Relaxed structures: Cd4HgS4Te

In Cd4HgS4Te, every Hg atom was replaced by Mg or Zn. Each began in the structure of Cd4HgS4Te, and the atoms and the lattice relaxed within its symmetry.

Cd4HgS4Te (Imm2), relaxed in r2SCAN (VASP):
{"group": "Imm2", "cell": {"a": 4.291, "b": 4.291, "c": 29.73}, "sites": [["Cd", "2b", 0, 0.5, 0.0006], ["Cd", "2b", 0, 0.5, 0.1895], ["Cd", "2b", 0, 0.5, 0.5946], ["Cd", "2b", 0, 0.5, 0.8097], ["Hg", "2b", 0, 0.5, 0.4055], ["S", "2a", 0, 0, 0.1419], ["S", "2a", 0, 0, 0.3571], ["S", "2a", 0, 0, 0.5476], ["S", "2a", 0, 0, 0.9537], ["Te", "2a", 0, 0, 0.7496]]}

Cd4HgS4Te (Imm2), relaxed in WC (SIESTA):
{"group": "Imm2", "cell": {"a": 4.259, "b": 4.259, "c": 29.569}, "sites": [["Cd", "2a", 0, 0, 0.1903], ["Cd", "2a", 0, 0, 0.4054], ["Cd", "2a", 0, 0, 0.8107], ["Cd", "2a", 0, 0, 0.9992], ["Hg", "2a", 0, 0, 0.5944], ["S", "2b", 0, 0.5, 0.1429], ["S", "2b", 0, 0.5, 0.3582], ["S", "2b", 0, 0.5, 0.5461], ["S", "2b", 0, 0.5, 0.9523], ["Te", "2b", 0, 0.5, 0.7505]]}

Cd4MgS4Te (Imm2), relaxed in r2SCAN (VASP):
{"group": "Imm2", "cell": {"a": 4.254, "b": 4.254, "c": 29.368}, "sites": [["Cd", "2b", 0, 0.5, 0.0034], ["Cd", "2b", 0, 0.5, 0.1864], ["Cd", "2b", 0, 0.5, 0.4066], ["Cd", "2b", 0, 0.5, 0.8092], ["Mg", "2b", 0, 0.5, 0.5945], ["S", "2a", 0, 0, 0.1373], ["S", "2a", 0, 0, 0.3581], ["S", "2a", 0, 0, 0.5519], ["S", "2a", 0, 0, 0.9549], ["Te", "2a", 0, 0, 0.7478]]}

Cd4MgS4Te (Imm2), relaxed in WC (SIESTA):
{"group": "Imm2", "cell": {"a": 4.238, "b": 4.238, "c": 29.212}, "sites": [["Cd", "2a", 0, 0, 0.0024], ["Cd", "2a", 0, 0, 0.1871], ["Cd", "2a", 0, 0, 0.4063], ["Cd", "2a", 0, 0, 0.8097], ["Mg", "2a", 0, 0, 0.5944], ["S", "2b", 0, 0.5, 0.1385], ["S", "2b", 0, 0.5, 0.3582], ["S", "2b", 0, 0.5, 0.5506], ["S", "2b", 0, 0.5, 0.9543], ["Te", "2b", 0, 0.5, 0.7485]]}

Cd4ZnS4Te (Imm2), relaxed in WC (SIESTA):
{"group": "Imm2", "cell": {"a": 4.171, "b": 4.173, "c": 29.268}, "sites": [["Cd", "2a", 0, 0, 0.0055], ["Cd", "2a", 0, 0, 0.1841], ["Cd", "2a", 0, 0, 0.4073], ["Cd", "2a", 0, 0, 0.8085], ["S", "2b", 0, 0.5, 0.1346], ["S", "2b", 0, 0.5, 0.358], ["S", "2b", 0, 0.5, 0.5547], ["S", "2b", 0, 0.5, 0.9564], ["Te", "2b", 0, 0.5, 0.7463], ["Zn", "2a", 0, 0, 0.5945]]}
